Monoclinic MgZn7Te8 from first principles

MgZn7Te8 was derived from MgZn7O8 (Pm; itself made from ZnO by substitution) by replacing O by Te.

VASP relaxed the cell in PBEsol, with PBE PAW potentials (Mg, Zn, Te), a 520 eV cutoff, Gaussian smearing of 0.02 eV. That geometry also served for the hybrid HSE06@PBE (GPAW). A copy was also relaxed with the machine-learned potential SevenNet-l3i5.

Computing times, on virtual CPUs of a shared server
Method | k-points | One run
PBEsol (VASP) | 3×5×2 | not given
SCAN (VASP) | 3×5×2 | not given
HSE06@PBE (GPAW) | 2×3×1 | 3.7 min on 8 CPUs
SevenNet-l3i5 | n/a | under 1 s on 1 CPU
One run is the wall time to compute the 16-atom cell from scratch, at fixed geometry with those k-points, plus any analysis of its bands, orbitals and charges, which differs between methods.

Spin-orbit coupling is left out of the properties listed below, though the crystal holds Te.

The crystal is monoclinic (Pm). Its primitive cell in fractional coordinates:
a, b, c = 7.47, 4.318, 14.213 Å; α, β, γ = 90°, 89.98°, 90°
Te 0.1567 0.5 0.431
Te 0.3345 0 0.1874
Te 0.166 0.5 0.9416
Te 0.3328 0 0.6976
Te 0.6776 0 0.4361
Te 0.8304 0.5 0.1867
Te 0.6681 0 0.9387
Te 0.8341 0.5 0.6884
Mg 0.3328 0 0.5031
Zn 0.1638 0.5 0.2462
Zn 0.3351 0 0.0015
Zn 0.1638 0.5 0.7564
Zn 0.6678 0 0.2506
Zn 0.8321 0.5 0.0016
Zn 0.6696 0 0.7529
Zn 0.8347 0.5 0.5017

Property | Method and value
Band gap (eV) | PBEsol gives 1.27, HSE06@PBE gives 2.22
Formation energy (eV/atom) | PBEsol gives −0.437, SevenNet-l3i5 gives −0.522
Volume per atom (Å³) | PBEsol gives 28.65, SevenNet-l3i5 gives 30.29
Bulk modulus (GPa) | SevenNet-l3i5 gives 43
Harmonic-mean electron mass (m_e) | PBEsol gives 0.096

In PBEsol the gap is direct; the valence edge is mainly Te p; the conduction edge is mainly Zn s and Te s.

At 0 K, SevenNet-l3i5 finds no imaginary vibration in a supercell of 32 atoms.